Relaxed structures: Cr3Rh

The amount of Hf in Cr3Rh was varied, by putting it in place of one Rh atom in cells of 32 and 16 atoms. In each cell the atoms and the lattice relaxed.

Cr3Rh (Pm-3n), relaxed in optB86b-vdW (VASP):
{"group": "Pm-3n", "cell": {"a": 4.587}, "sites": [["Cr", "6c", 0, 0.5, 0.25], ["Rh", "2a", 0, 0, 0]]}

Cr3Rh (Pm-3n), relaxed in vdW-DF3-opt1 (Quantum ESPRESSO):
{"group": "Pm-3n", "cell": {"a": 4.584}, "sites": [["Cr", "6c", 0, 0.5, 0.25], ["Rh", "2a", 0, 0, 0]]}

Hf substituting for Rh in Cr3Rh (Pm-3n), 12.5% Hf, spin-polarized, relaxed in PBEsol (our DFT code):
{"group": "Im-3", "cell": {"a": 9.199}, "sites": [["Cr", "24g", 0, 0.1293, 0.2566], ["Cr", "24g", 0, 0.3727, 0.2495], ["Hf", "2a", 0, 0, 0], ["Rh", "6b", 0, 0, 0.5], ["Rh", "8c", 0.25, 0.25, 0.25]]}

Hf substituting for Rh in Cr3Rh (Pm-3n), 25% Hf, relaxed in PBEsol (our DFT code):
{"group": "Fm-3", "cell": {"a": 9.254}, "sites": [["Cr", "48h", 0, 0.243, 0.3696], ["Hf", "4a", 0, 0, 0], ["Rh", "4b", 0, 0, 0.5], ["Rh", "8c", 0.25, 0.25, 0.25]]}

Hf substituting for Rh in Cr3Rh (Pm-3n), 25% Hf, relaxed in optB86b-vdW (VASP):
{"group": "Fm-3", "cell": {"a": 9.286}, "sites": [["Cr", "48h", 0, 0.2428, 0.3686], ["Hf", "4a", 0, 0, 0], ["Rh", "4b", 0, 0, 0.5], ["Rh", "8c", 0.25, 0.25, 0.25]]}

Hf substituting for Rh in Cr3Rh (Pm-3n), 25% Hf, relaxed in vdW-DF3-opt1 (Quantum ESPRESSO):
{"group": "Fm-3", "cell": {"a": 9.271}, "sites": [["Cr", "48h", 0, 0.2432, 0.3697], ["Hf", "4a", 0, 0, 0], ["Rh", "4b", 0, 0, 0.5], ["Rh", "8c", 0.25, 0.25, 0.25]]}

Hf substituting for Rh in Cr3Rh (Pm-3n), 25% Hf, relaxed in r2SCAN (VASP):
{"group": "Fm-3", "cell": {"a": 9.292}, "sites": [["Cr", "48h", 0, 0.2427, 0.3667], ["Hf", "4a", 0, 0, 0], ["Rh", "4b", 0, 0, 0.5], ["Rh", "8c", 0.25, 0.25, 0.25]]}
